Relaxed structures: BiRuO3

The amount of P in BiRuO3 was varied, by putting it in place of one O atom in cells of 20 and 10 atoms. In each cell the atoms and the lattice relaxed.

P substituting for O in BiRuO3 (R3c), 8.33% P, relaxed in PBE (VASP):
20
Lattice="-2.785 5.1441 0.1512 2.8888 5.2054 0.166 -0.0552 -3.7147 -9.1212" pbc="T T T"
Ru -0.065 3.268 -8.122
O 1.215 1.788 -7.296
O -1.894 2.642 -7.342
O 0.583 5.121 -7.23
Bi 0.022 -0.305 -7.024
Ru 0.024 6.607 -5.892
Bi 0.071 3.12 -5.252
O -1.035 0.955 -5.241
O 2.337 3.31 -5.141
O -1.172 5.181 -4.983
Ru 0.034 -0.101 -3.744
P 0.542 1.851 -2.861
O 1.255 4.753 -2.413
O -1.77 3.89 -2.263
Bi 0.428 6.817 -2.2
Ru 0.057 3.424 -1.413
O -0.458 5.573 -0.384
Bi -0.002 -0.02 -0.231
O 1.638 7.291 -0.216
O 1.55 3.193 -0.061

P substituting for O in BiRuO3 (R3c), 16.7% P, relaxed in PBE (VASP):
10
Lattice="2.9527 1.9957 4.6231 -2.807 1.8337 4.5916 -0.0682 -3.405 4.4461" pbc="T T T"
Ru -0.03 -0.005 2.974
O 1.453 -0.122 4.279
O 0.935 -2.157 6.071
P -2.227 0.103 6.313
O 1.322 2.341 6.267
Bi 0.467 0.07 6.492
O -0.52 -1.138 8.376
O 1.644 0.646 8.589
Bi -2.76 -1.449 8.807
Ru 0.009 0.28 9.854
